Ti6Zn2C (P-62m)

This crystal was built from Ti6Ga2C (P-62m) by replacing Ga by Zn.

We optimised the atoms and lattice with plane-wave r2SCAN in our DFT code, keeping the symmetry. For comparison we relaxed it with the hybrid HSE06 (our DFT code) and PBEsol (our DFT code).

Computing times, on virtual CPUs of a shared AMD EPYC server
Method | k-points | One run
r2SCAN (our DFT code) | 5×5×10 | 41 s on 1 CPU
PBEsol (our DFT code) | 5×5×10 | 31 s on 1 CPU
r2SCAN+SOC (our DFT code) | 5×5×10 | 98 s on 1 CPU
HSE12s (our DFT code) | 5×5×10 | 97 s on 4 CPUs
HSE06 (our DFT code) | 5×5×10 | 92 s on 4 CPUs
One run is the wall time to compute the 9-atom cell from scratch, at fixed geometry with those k-points, plus any analysis of its bands, orbitals and charges, which differs between methods.

A machine-learned potential finds that this structure, once disturbed, distorts and gains at least 7 meV per atom. The formation energy's elemental references include diamond-cubic C. HSE06 tends to make a metal's bands too wide and its moments too large, so a GGA is often nearer to measurement. The density of states is a broadened average over interpolated bands, and can be 20% or more from the value at the Fermi level itself.

The crystal is hexagonal (P-62m). Its primitive cell in POSCAR format:
Ti6Zn2C
1.0
6.9818 0 0
-3.4909 6.0465 0
0 0 3.1391
C Ti Zn
1 6 2
Direct
0 0 0.5
0.2303 0 0
0.7697 0.7697 0
0 0.2303 0
0.6069 0 0.5
0.3931 0.3931 0.5
0 0.6069 0.5
0.3333 0.6667 0
0.6667 0.3333 0

Formation energy (eV/atom): r2SCAN gives −0.277, HSE06 gives −0.233, PBEsol gives −0.249
Volume per atom (Å³): r2SCAN gives 14.72, HSE06 gives 14.71, PBEsol gives 14.35
Bulk modulus (GPa): PBEsol gives 140
Density of states at E_F (states/eV per atom): r2SCAN gives 1.14, HSE06 gives 0.63, PBEsol gives 1.28
Shear modulus (GPa): PBEsol gives 68
Debye temperature from elasticity (K): PBEsol gives 478

It has no band gap in r2SCAN, and the states at the Fermi level are mainly Ti d. It has none in HSE12s or HSE06 either. GAM in the program VASP disagrees on the formation energy, giving −0.055 eV/atom.

At 0 K, PBEsol finds no imaginary vibration at the zone centre, though the machine-learned potential MACE-MPA-0 finds it unstable, with imaginary vibration in a supercell of 36 atoms (down to 65i cm⁻¹).